Relaxed structures: In4Ga2As5Sb

The amount of Si in In4Ga2As5Sb was varied, by putting it in place of one As atom (site 1 of 5) in cells of 36 and 12 atoms. In each cell the atoms and the lattice relaxed.

Si substituting for As (site 1 of 5) in In4Ga2As5Sb (P3m1), 6.67% Si, spin-polarized, relaxed in PBE (GPAW):
{"group": "P31m", "cell": {"a": 7.49, "c": 21.149}, "sites": [["As", "1a", 0, 0, 0.4979], ["As", "2b", "1/3", "2/3", 0.007], ["As", "2b", "1/3", "2/3", 0.4978], ["As", "3c", 0, 0.3327, 0.8365], ["As", "3c", 0, 0.6652, 0.1568], ["As", "3c", 0, 0.667, 0.6672], ["Ga", "1a", 0, 0, 0.38], ["Ga", "2b", "1/3", "2/3", 0.3799], ["Ga", "3c", 0, 0.6756, 0.0367], ["In", "1a", 0, 0, 0.8821], ["In", "2b", "1/3", "2/3", 0.8806], ["In", "3c", 0, 0.3318, 0.1997], ["In", "3c", 0, 0.3336, 0.7109], ["In", "3c", 0, 0.6666, 0.5413], ["Sb", "3c", 0, 0.3332, 0.3354], ["Si", "1a", 0, 0, 0.0058]]}

Si substituting for As (site 1 of 5) in In4Ga2As5Sb (P3m1), 20% Si, relaxed in PBE (GPAW):
12
Lattice="4.3136 0 0 -2.1568 -3.7357 0 0 0 -21.1034" pbc="T T T"
Si 0 0 -20.928
Ga 2.157 -1.245 -20.394
As 2.157 -1.245 -17.835
In 0 -2.49 -16.917
Sb 0 -2.49 -14.037
Ga 0 0 -13.095
As 0 0 -10.597
In 2.157 -1.245 -9.671
As 2.157 -1.245 -7.008
In 0 -2.49 -6.079
As 0 -2.49 -3.426
In 0 0 -2.461
